Ti4AlC2As (P-6m2)

The starting structure is that of Ti2CGe (P6_3/mmc), with Ge replaced by equal parts of Al and As in one ordered arrangement.

Method
The geometry is from r2SCAN (VASP, 520 eV cutoff) under symmetry constraints. Values from PBEsol (Quantum ESPRESSO) and the machine-learned potential MACE-MPA-0 follow a separate relaxation.

Computing times, on virtual CPUs of a shared Intel Xeon server
Method | k-points | One run
r2SCAN (VASP) | 14×14×3 | not given
r2SCAN (GPAW) | 14×14×3 | 3 min on 6 CPUs
PBEsol (Quantum ESPRESSO) | 14×14×3 | not given
MACE-MPA-0 | n/a | under 1 s on 1 CPU
One run is the wall time to compute the 8-atom cell from scratch, at fixed geometry with those k-points, plus any analysis of its bands, orbitals and charges, which differs between methods.

The formation energy's elemental references include diamond-cubic C. The density of states is a broadened average over interpolated bands, and can be 20% or more from the value at the Fermi level itself.

Properties
Method | Formation energy (eV/atom) | Volume per atom (Å³) | Bulk modulus (GPa) | Density of states at E_F (states/eV per atom)
r2SCAN | −0.918 | 13.62 | n/a | 0.54
PBEsol | −0.867 | 13.29 | n/a | 0.52
MACE-MPA-0 | −0.830 | 13.52 | 152 | n/a

It has no band gap in r2SCAN, and the states at the Fermi level are mainly Ti d.

Stability
At 0 K, MACE-MPA-0 finds no imaginary vibration in a supercell of 32 atoms.

Structure
data_Ti4AlC2As
_symmetry_space_group_name_H-M 'P-6m2'
_symmetry_Int_Tables_number 187
_cell_length_a 3.124
_cell_length_b 3.124
_cell_length_c 12.888
_cell_angle_alpha 90
_cell_angle_beta 90
_cell_angle_gamma 120
loop_
_atom_site_label
_atom_site_fract_x
_atom_site_fract_y
_atom_site_fract_z
C1 0 0 0.2373
Al1 0.3333 0.6667 0.5
Ti1 0.6667 0.3333 0.3251
Ti2 0.3333 0.6667 0.1479
As1 0.6667 0.3333 0